CdZrZnSn (Pmmm)

This crystal was derived from MgZrZnSn (Pmmm) by replacing Mg by Cd.

How was it computed?
r2SCAN: meta-GGA DFT, gave the structure
PBEsol: plane-wave DFT, relaxed for itself

Computing times, on virtual CPUs of a shared Intel Xeon server
Method | k-points | One run
r2SCAN | 9×9×8 | 93 s on 1 CPU
PBEsol | 9×9×8 | 54 s on 1 CPU
r2SCAN+D3(BJ)-ATM | 9×9×8 | 48 s on 1 CPU
HSE06 | 7×7×7 | 1.7 min on 2 CPUs
HSEsol | 7×7×7 | 2 min on 2 CPUs
One run is the wall time to compute the 4-atom cell from scratch, at fixed geometry with those k-points, plus any analysis of its bands, orbitals and charges, which differs between methods.

The plasma energy is the unscreened one, from the bands' slopes on the Fermi surface, which was sampled on a fine grid of its own, and not on the k-mesh. It is not the plasmon's energy, which is shifted by transitions between bands. Among metals that have been measured, Drude fits to optical data mostly come within 10% of such values for simple and noble metals. They are up to about 40% lower for transition metals and their compounds, and lower still for strongly correlated ones. The mean over directions is a root mean square. The resistivity is only the part that phonons cause in a perfect, ordered crystal, by the Boltzmann equation with harmonic phonons and no thermal expansion. In tests, half of 74 compounds measured 1.1 to 2 times r2SCAN's value, or 1.2 to 2.1 times PBEsol's, in part from their defects. A quarter measured more, carbides often several times as much, and a few about a third less than was computed. The mean over directions is the inverse of the mean conductivity, and is near a polycrystal's value.

What does the calculation predict?
Property | Method and value
Formation energy (eV/atom) | r2SCAN gives −0.279, PBEsol gives −0.314
Volume per atom (Å³) | r2SCAN gives 19.83, PBEsol gives 19.29
Resistivity from phonons at 300 K (mean over directions), in μΩ cm | r2SCAN gives 11.7, PBEsol gives 11.3
Drude plasma energy (mean over directions), in eV | r2SCAN gives 5.29, PBEsol gives 5.30

It has no band gap in r2SCAN. It has none in HSE06 or HSEsol either.

What is known of its stability?
At 0 K, r2SCAN finds no imaginary vibration in a supercell of 108 atoms, though the machine-learned potential PET-MAD-S 1.6 finds a vibration that is very soft or unstable.

Where are the atoms?
The crystal is orthorhombic (Pmmm). Its primitive cell in extended XYZ format, in Å:
4
Lattice="4.2146 0 0 0 4.2719 0 0 0 4.4055" pbc="T T T"
Cd 0 0 0
Zn 2.107 2.136 0
Zr 0 2.136 2.203
Sn 2.107 0 2.203